Crystal record: BaFeTeO6 (P312)

The starting structure is a calculated one from the Alexandria database (agm005078601).

The geometry is from r2SCAN (VASP, 520 eV cutoff) under symmetry constraints. Values from the hybrid HSE06 (VASP) and PBEsol (VASP) follow a separate relaxation.

Computing times, on virtual CPUs of a shared Intel Xeon server
Method | k-points | One run
r2SCAN (VASP) | 6×6×5 | 3.3 min on 2 CPUs
PBEsol (VASP) | 6×6×5 | 2.9 min on 1 CPU
rSCAN (VASP) | 6×6×5 | 7.9 min on 1 CPU
r2SCAN+SOC (VASP) | 6×6×5 | 5.1 min on 12 CPUs
mBEEF (VASP) | 6×6×5 | 4.1 min on 2 CPUs
M08-SO (VASP) | 3×3×3 | 8 min on 8 CPUs
HSE06 (VASP) | 3×3×3 | 8.4 min on 16 CPUs
One run is the wall time to compute the 9-atom cell from scratch, at fixed geometry with those k-points, plus any analysis of its bands, orbitals and charges, which differs between methods. Semilocal runs correct the energies, forces and stresses of HSE06 (VASP) for a coarse k-mesh, and a single run's time leaves them out.

Spin-orbit coupling is left out of the properties listed below, though the crystal holds Te. The HSE06 k-mesh is coarse, which can put its gap about 0.05 eV off. Bulk BaFeTeO6 was computed with parallel spins. At its relaxed geometry under PBEsol, one antiparallel start ends about 20 meV per magnetic atom higher, and no other order was tried.

The crystal is trigonal (P312). Its primitive cell in extended XYZ format, in Å:
9
Lattice="5.0944 0 0 -2.5472 4.4118 0 0 0 5.7963" pbc="T T T"
O -0.972 1.736 3.983
O 1.53 2.703 3.983
O -0.558 4.386 3.983
O 0.558 4.386 1.813
O 0.972 1.736 1.813
O -1.53 2.703 1.813
Fe 0 2.941 2.898
Te 2.547 1.471 2.898
Ba 0 0 0

Property | r2SCAN | HSE06 | PBEsol
Band gap (eV) | 0.83 | 2.96 | 0.09
Formation energy (eV/atom) | −1.847 | −1.679 | −1.740
Spin moment per atom (μB) | 0.22 | 0.22 | 0.22
Volume per atom (Å³) | 14.47 | 14.39 | 14.33
Bulk modulus (GPa) | 105 | n/a | 102

In r2SCAN the valence edge is mainly Fe d and O p; the conduction edge is mainly Fe d. M08-SO typically makes a semiconductor's gap 1.7 eV too wide. The hybrid M08-SO in the program VASP disagrees on the band gap, giving 5.93 eV. PBEsol+DMFT in the program w2dynamics has no result, as its Monte Carlo chains stayed in different states.

At 0 K, PBEsol finds no imaginary vibration at the zone centre, though the machine-learned potential PET-OMat-S+D3(BJ) finds a vibration that is very soft or unstable.